Relaxed structures: ScGaAl2N4

The Al and Sc atoms of ScGaAl2N4 were arranged in different patterns on the sites that they share. All patterns used one cell of 16 atoms with 6 of these sites, and the atoms and the lattice relaxed.

ScGaAl2N4 (Pm), Pm order with 46% unlike pairs, relaxed in HSE06:
{"group": "Pm", "cell": {"a": 5.137, "b": 3.221, "c": 5.598, "beta": 90.17}, "sites": [["Al", "1a", 0.0034, 0, 0.9954], ["Al", "1b", 0.0012, 0.5, 0.505], ["Ga", "1a", 0.5003, 0, 0.6665], ["N", "1a", 0.3673, 0, 0.9842], ["N", "1a", 0.8848, 0, 0.666], ["N", "1b", 0.3686, 0.5, 0.5151], ["N", "1b", 0.9082, 0.5, 0.168], ["Sc", "1b", 0.4933, 0.5, 0.1664]]}

ScGaAl2N4 (Pm), Pm order with 46% unlike pairs, relaxed in PBEsol:
{"group": "Pm", "cell": {"a": 5.139, "b": 3.22, "c": 5.599, "beta": 90.18}, "sites": [["Al", "1a", 0.0025, 0, 0.9959], ["Al", "1b", 0.0005, 0.5, 0.5049], ["Ga", "1a", 0.5013, 0, 0.666], ["N", "1a", 0.3679, 0, 0.9842], ["N", "1a", 0.885, 0, 0.6662], ["N", "1b", 0.3689, 0.5, 0.5148], ["N", "1b", 0.9074, 0.5, 0.1683], ["Sc", "1b", 0.4937, 0.5, 0.1665]]}

ScGaAl2N4 (Pm), Pm order with 46% unlike pairs, relaxed in r2SCAN:
{"group": "Pm", "cell": {"a": 5.151, "b": 3.22, "c": 5.597, "beta": 90.18}, "sites": [["Al", "1a", 0.001, 0, 0.5049], ["Al", "1b", 0.0035, 0.5, 0.9956], ["Ga", "1b", 0.501, 0.5, 0.6663], ["N", "1a", 0.3677, 0, 0.5157], ["N", "1a", 0.9089, 0, 0.1681], ["N", "1b", 0.3665, 0.5, 0.9836], ["N", "1b", 0.8847, 0.5, 0.6659], ["Sc", "1a", 0.4938, 0, 0.1666]]}

ScGaAl2N4 (Pm), Pm order with 62% unlike pairs, relaxed in HSE06:
{"group": "Pm", "cell": {"a": 5.095, "b": 3.221, "c": 5.629, "beta": 90.44}, "sites": [["Al", "1b", 0.5031, 0.5, 0.8262], ["Al", "1b", 0.9971, 0.5, 0.5031], ["Ga", "1a", 0.5004, 0, 0.3399], ["N", "1a", 0.4088, 0, 0.9934], ["N", "1a", 0.8847, 0, 0.3548], ["N", "1b", 0.3718, 0.5, 0.5057], ["N", "1b", 0.8705, 0.5, 0.8111], ["Sc", "1a", 0.9909, 0, 0.9991]]}

ScGaAl2N4 (Pm), Pm order with 62% unlike pairs, relaxed in PBEsol:
{"group": "Pm", "cell": {"a": 5.096, "b": 3.222, "c": 5.63, "beta": 90.51}, "sites": [["Al", "1b", 0.5027, 0.5, 0.8268], ["Al", "1b", 0.9971, 0.5, 0.5026], ["Ga", "1a", 0.5003, 0, 0.3393], ["N", "1a", 0.4079, 0, 0.9935], ["N", "1a", 0.8842, 0, 0.3542], ["N", "1b", 0.3723, 0.5, 0.5052], ["N", "1b", 0.8712, 0.5, 0.8121], ["Sc", "1a", 0.9916, 0, 0.9997]]}

ScGaAl2N4 (Pm), Pm order with 62% unlike pairs, relaxed in r2SCAN:
{"group": "Pm", "cell": {"a": 5.106, "b": 3.221, "c": 5.63, "beta": 90.48}, "sites": [["Al", "1b", 0.5035, 0.5, 0.8263], ["Al", "1b", 0.9973, 0.5, 0.5029], ["Ga", "1a", 0.5005, 0, 0.3396], ["N", "1a", 0.4094, 0, 0.9931], ["N", "1a", 0.884, 0, 0.3555], ["N", "1b", 0.3713, 0.5, 0.5058], ["N", "1b", 0.8699, 0.5, 0.8107], ["Sc", "1a", 0.9914, 0, 0.9995]]}

ScGaAl2N4 (Cm), relaxed in HSE06:
{"group": "Cm", "cell": {"a": 10.175, "b": 6.488, "c": 7.566, "beta": 132.23}, "sites": [["Al", "2a", 0.0075, 0.5, 0.5045], ["Al", "2a", 0.0747, 0.5, 0.1565], ["Al", "4b", 0.2494, 0.2517, 0.9984], ["Ga", "4b", 0.3359, 0.2434, 0.6708], ["N", "2a", 0.1944, 0, 0.5091], ["N", "2a", 0.1946, 0.5, 0.4944], ["N", "2a", 0.2593, 0.5, 0.1444], ["N", "2a", 0.289, 0, 0.1696], ["N", "4b", 0.032, 0.268, 0.6782], ["N", "4b", 0.4343, 0.2374, 0.9966], ["Sc", "2a", 0.0823, 0, 0.1646], ["Sc", "2a", 0.4888, 0.5, 0.5021]]}

ScGaAl2N4 (Cm), relaxed in PBEsol:
{"group": "Cm", "cell": {"a": 10.174, "b": 6.489, "c": 7.567, "beta": 132.22}, "sites": [["Al", "2a", 0.0068, 0.5, 0.5041], ["Al", "2a", 0.0754, 0.5, 0.157], ["Al", "4b", 0.2495, 0.2514, 0.999], ["Ga", "4b", 0.3358, 0.2443, 0.6704], ["N", "2a", 0.1941, 0.5, 0.4942], ["N", "2a", 0.1944, 0, 0.5089], ["N", "2a", 0.2601, 0.5, 0.1454], ["N", "2a", 0.2886, 0, 0.1697], ["N", "4b", 0.0319, 0.2675, 0.678], ["N", "4b", 0.4344, 0.2378, 0.9963], ["Sc", "2a", 0.0818, 0, 0.1644], ["Sc", "2a", 0.4894, 0.5, 0.5024]]}

ScGaAl2N4 (Cm), relaxed in r2SCAN:
{"group": "Cm", "cell": {"a": 10.196, "b": 6.489, "c": 7.572, "beta": 132.27}, "sites": [["Al", "2a", 0.0072, 0.5, 0.5043], ["Al", "2a", 0.0752, 0.5, 0.1565], ["Al", "4b", 0.2496, 0.2515, 0.9986], ["Ga", "4b", 0.3361, 0.2439, 0.6707], ["N", "2a", 0.194, 0.5, 0.494], ["N", "2a", 0.1949, 0, 0.5097], ["N", "2a", 0.259, 0.5, 0.144], ["N", "2a", 0.2891, 0, 0.1698], ["N", "4b", 0.0321, 0.2683, 0.6786], ["N", "4b", 0.4338, 0.2369, 0.9963], ["Sc", "2a", 0.0821, 0, 0.1643], ["Sc", "2a", 0.4891, 0.5, 0.5023]]}

ScGaAl2N4 (P1), relaxed in PBEsol:
16
Lattice="-5.1028 -3.2403 -0.0037 5.0978 -3.2323 0.0046 0.0073 3.2355 5.6028" pbc="T T T"
N -1.95 -3.326 0.008
Sc -5.066 -3.227 0.034
N 3.083 -3.148 0.018
Ga -2.518 -3.253 1.88
N 0.54 -3.222 1.876
Ga 2.517 -3.218 1.869
N 0.634 -0.017 2.002
N 3.265 -1.631 2.702
Al -5.049 -1.638 2.793
N -1.947 -1.607 2.828
Al -0.028 -1.602 2.815
Sc 2.589 -1.606 4.628
N 0.534 -1.536 4.616
N 0.6 1.535 4.626
Al -2.563 -1.63 4.665
Al -0.004 -0.012 5.597

ScGaAl2N4 (P1), relaxed in r2SCAN:
16
Lattice="-5.1128 -3.2381 -0.0034 5.11 -3.2337 0.0041 0.0057 3.2353 5.6025" pbc="T T T"
N -1.95 -3.33 0.009
Sc -5.078 -3.225 0.036
N 3.087 -3.143 0.019
Ga -2.52 -3.253 1.88
N 0.542 -3.221 1.876
Ga 2.521 -3.217 1.868
N 0.639 -0.017 2.008
N 3.28 -1.632 2.698
Al -5.06 -1.638 2.793
N -1.947 -1.606 2.831
Al -0.031 -1.6 2.817
Sc 2.592 -1.606 4.625
N 0.53 -1.53 4.613
N 0.604 1.53 4.621
Al -2.571 -1.63 4.666
Al -0.008 -0.013 5.594
